Relaxed structures: Hf2ZrCo

A uniaxial stress strained Hf2ZrCo along [100]. Positive strain is tensile. Indices refer to the conventional cell of the ordered crystal (Cmc21). The atoms and the rest of the lattice relaxed, so that the only stress is the imposed one.

Hf2ZrCo (Cmc21), relaxed in HISS:
{"group": "Cmc2_1", "cell": {"a": 3.134, "b": 10.909, "c": 9.201}, "sites": [["Co", "4a", 0, 0.2257, 0.2494], ["Hf", "4a", 0, 0.0867, 0.7505], ["Hf", "4a", 0, 0.3709, 0.5644], ["Zr", "4a", 0, 0.3694, 0.9358]]}

Hf2ZrCo (Cmc21), -0.8% uniaxial strain along [100], relaxed in r2SCAN:
{"group": "Cmc2_1", "cell": {"a": 3.171, "b": 10.742, "c": 9.036}, "sites": [["Co", "4a", 0, 0.2256, 0.2499], ["Hf", "4a", 0, 0.083, 0.7493], ["Hf", "4a", 0, 0.3664, 0.5584], ["Zr", "4a", 0, 0.367, 0.9425]]}

Hf2ZrCo (Cmc21), -0.8% uniaxial strain along [100], relaxed in PBEsol:
{"group": "Cmc2_1", "cell": {"a": 3.16, "b": 10.571, "c": 8.896}, "sites": [["Co", "4a", 0, 0.2248, 0.2502], ["Hf", "4a", 0, 0.0815, 0.7488], ["Hf", "4a", 0, 0.3654, 0.5553], ["Zr", "4a", 0, 0.3671, 0.9457]]}

Hf2ZrCo (Cmc21), -0.8% uniaxial strain along [100], relaxed in HSE06:
{"group": "Cmc2_1", "cell": {"a": 3.124, "b": 10.84, "c": 9.188}, "sites": [["Co", "4a", 0, 0.2244, 0.2498], ["Hf", "4a", 0, 0.0873, 0.7498], ["Hf", "4a", 0, 0.3691, 0.5613], ["Zr", "4a", 0, 0.368, 0.9391]]}

Hf2ZrCo (Cmc21), -0.8% uniaxial strain along [100], relaxed in HISS:
{"group": "Cmc2_1", "cell": {"a": 3.108, "b": 10.931, "c": 9.216}, "sites": [["Co", "4a", 0, 0.2257, 0.2493], ["Hf", "4a", 0, 0.0868, 0.7505], ["Hf", "4a", 0, 0.3711, 0.5642], ["Zr", "4a", 0, 0.3694, 0.936]]}

Hf2ZrCo (Cmc21), -1.6% uniaxial strain along [100], relaxed in r2SCAN:
{"group": "Cmc2_1", "cell": {"a": 3.146, "b": 10.759, "c": 9.072}, "sites": [["Co", "4a", 0, 0.2255, 0.2497], ["Hf", "4a", 0, 0.0832, 0.7494], ["Hf", "4a", 0, 0.367, 0.5579], ["Zr", "4a", 0, 0.3672, 0.9429]]}

Hf2ZrCo (Cmc21), -1.6% uniaxial strain along [100], relaxed in PBEsol:
{"group": "Cmc2_1", "cell": {"a": 3.135, "b": 10.596, "c": 8.925}, "sites": [["Co", "4a", 0, 0.225, 0.2501], ["Hf", "4a", 0, 0.0815, 0.7489], ["Hf", "4a", 0, 0.3658, 0.555], ["Zr", "4a", 0, 0.3672, 0.946]]}

Hf2ZrCo (Cmc21), -1.6% uniaxial strain along [100], relaxed in HSE06:
{"group": "Cmc2_1", "cell": {"a": 3.099, "b": 10.864, "c": 9.202}, "sites": [["Co", "4a", 0, 0.2246, 0.2498], ["Hf", "4a", 0, 0.0871, 0.7499], ["Hf", "4a", 0, 0.3693, 0.5609], ["Zr", "4a", 0, 0.3681, 0.9395]]}

Hf2ZrCo (Cmc21), -1.6% uniaxial strain along [100], relaxed in HISS:
{"group": "Cmc2_1", "cell": {"a": 3.083, "b": 10.945, "c": 9.232}, "sites": [["Co", "4a", 0, 0.2258, 0.2493], ["Hf", "4a", 0, 0.0868, 0.7505], ["Hf", "4a", 0, 0.3712, 0.5639], ["Zr", "4a", 0, 0.3694, 0.9363]]}

Hf2ZrCo (Cmc21), -2.4% uniaxial strain along [100], relaxed in r2SCAN:
{"group": "Cmc2_1", "cell": {"a": 3.12, "b": 10.78, "c": 9.104}, "sites": [["Co", "4a", 0, 0.2256, 0.2496], ["Hf", "4a", 0, 0.0833, 0.7496], ["Hf", "4a", 0, 0.3675, 0.5576], ["Zr", "4a", 0, 0.3674, 0.9433]]}

Hf2ZrCo (Cmc21), -2.4% uniaxial strain along [100], relaxed in PBEsol:
{"group": "Cmc2_1", "cell": {"a": 3.109, "b": 10.622, "c": 8.955}, "sites": [["Co", "4a", 0, 0.2253, 0.2501], ["Hf", "4a", 0, 0.0814, 0.749], ["Hf", "4a", 0, 0.3662, 0.5547], ["Zr", "4a", 0, 0.3674, 0.9462]]}

Hf2ZrCo (Cmc21), -2.4% uniaxial strain along [100], relaxed in HSE06:
{"group": "Cmc2_1", "cell": {"a": 3.074, "b": 10.885, "c": 9.219}, "sites": [["Co", "4a", 0, 0.2249, 0.2497], ["Hf", "4a", 0, 0.0869, 0.7499], ["Hf", "4a", 0, 0.3695, 0.5606], ["Zr", "4a", 0, 0.3682, 0.9398]]}

Hf2ZrCo (Cmc21), -2.4% uniaxial strain along [100], relaxed in HISS:
{"group": "Cmc2_1", "cell": {"a": 3.058, "b": 10.959, "c": 9.247}, "sites": [["Co", "4a", 0, 0.2258, 0.2492], ["Hf", "4a", 0, 0.0867, 0.7506], ["Hf", "4a", 0, 0.3713, 0.5636], ["Zr", "4a", 0, 0.3694, 0.9366]]}

Hf2ZrCo (Cmc21), -2.4% uniaxial strain along [100], other dimensions held, relaxed in r2SCAN:
{"group": "Cmc2_1", "cell": {"a": 3.12, "b": 10.728, "c": 9.001}, "sites": [["Co", "4a", 0, 0.2259, 0.2498], ["Hf", "4a", 0, 0.0819, 0.7494], ["Hf", "4a", 0, 0.3671, 0.5569], ["Zr", "4a", 0, 0.3675, 0.9439]]}

Hf2ZrCo (Cmc21), -2.4% uniaxial strain along [100], other dimensions held, relaxed in PBEsol:
{"group": "Cmc2_1", "cell": {"a": 3.109, "b": 10.547, "c": 8.868}, "sites": [["Co", "4a", 0, 0.2251, 0.2502], ["Hf", "4a", 0, 0.0804, 0.7489], ["Hf", "4a", 0, 0.3661, 0.5541], ["Zr", "4a", 0, 0.3675, 0.9469]]}

Hf2ZrCo (Cmc21), -2.4% uniaxial strain along [100], other dimensions held, relaxed in HSE06:
{"group": "Cmc2_1", "cell": {"a": 3.074, "b": 10.824, "c": 9.164}, "sites": [["Co", "4a", 0, 0.2249, 0.2498], ["Hf", "4a", 0, 0.0861, 0.7498], ["Hf", "4a", 0, 0.3693, 0.56], ["Zr", "4a", 0, 0.3682, 0.9404]]}

Hf2ZrCo (Cmc21), -2.4% uniaxial strain along [100], other dimensions held, relaxed in HISS:
{"group": "Cmc2_1", "cell": {"a": 3.058, "b": 10.916, "c": 9.199}, "sites": [["Co", "4a", 0, 0.2259, 0.2493], ["Hf", "4a", 0, 0.0862, 0.7505], ["Hf", "4a", 0, 0.3713, 0.5632], ["Zr", "4a", 0, 0.3693, 0.937]]}
